Crystal record: TiMnRhCo (F-43m)

The starting structure is a calculated one from the Alexandria database (agm001294712).

PBEsol: plane-wave DFT (GPAW), gave the structure
MACE-MPA-0: machine-learned potential, relaxed for itself
r2SCAN: meta-GGA DFT (VASP), at the PBEsol geometry

Computing times, on virtual CPUs of a shared Intel Xeon server
Method | k-points | One run
PBEsol (GPAW) | 11×11×11 | 2.8 min on 2 CPUs
r2SCAN (VASP) | 11×11×11 | not given
MACE-MPA-0 | n/a | under 1 s on 1 CPU
PBEsol+DMFT (w2dynamics) | 10×10×10 | not given
One run is the wall time to compute the 4-atom cell from scratch, at fixed geometry with those k-points, plus any analysis of its bands, orbitals and charges, which differs between methods. DMFT's k-points and times are for primitive cells, which can have fewer atoms, and one run covers its bands and all the iterations of its loop.

The formation energy's elemental references include antiferromagnetic fcc Mn. The Fermi velocity is from interpolated bands, which at times puts it 10 to 20% too low. The density of states is a broadened average over interpolated bands, and can be 20% or more from the value at the Fermi level itself. Bulk TiMnRhCo was computed with parallel spins. At its relaxed geometry under PBEsol, one antiparallel start ends about 50 meV per magnetic atom higher, and no other order was tried.

data_TiMnRhCo
_symmetry_space_group_name_H-M 'F-43m'
_symmetry_Int_Tables_number 216
_cell_length_a 5.936
_cell_length_b 5.936
_cell_length_c 5.936
_cell_angle_alpha 90
_cell_angle_beta 90
_cell_angle_gamma 90
loop_
_atom_site_label
_atom_site_fract_x
_atom_site_fract_y
_atom_site_fract_z
Ti1 0 0 0
Mn1 0 0 0.5
Co1 0.25 0.25 0.25
Rh1 0.25 0.25 0.75

Property | Method and value
Formation energy (eV/atom) | MACE-MPA-0 gives −0.406
Spin moment per atom (μB) | PBEsol gives 1.21, r2SCAN gives 1.24
Volume per atom (Å³) | PBEsol gives 13.07, MACE-MPA-0 gives 13.77
Bulk modulus (GPa) | MACE-MPA-0 gives 193
Density of states at E_F (states/eV per atom) | PBEsol gives 0.45, r2SCAN gives 0.37
Mean Fermi velocity (10⁵ m/s) | PBEsol gives 3.0, r2SCAN gives 3.3

It has no band gap in PBEsol. Dynamical mean-field theory (PBEsol+DMFT in w2dynamics; U = 7.3 eV and J = 0.88 eV on Co d; U = 6 eV and J = 0.76 eV on Mn d; U = 4.5 eV and J = 0.67 eV on Rh d; U = 3.7 eV and J = 0.57 eV on Ti d) describes the paramagnet at 600 K. Such results depend on U and J. The paramagnet is a bad metal, in which d electrons of Mn scatter too strongly to form quasiparticles, so it has no mass enhancement. It has unscreened d moments of up to 3.7 μB.

At 0 K, MACE-MPA-0 finds no imaginary vibration in a supercell of 32 atoms.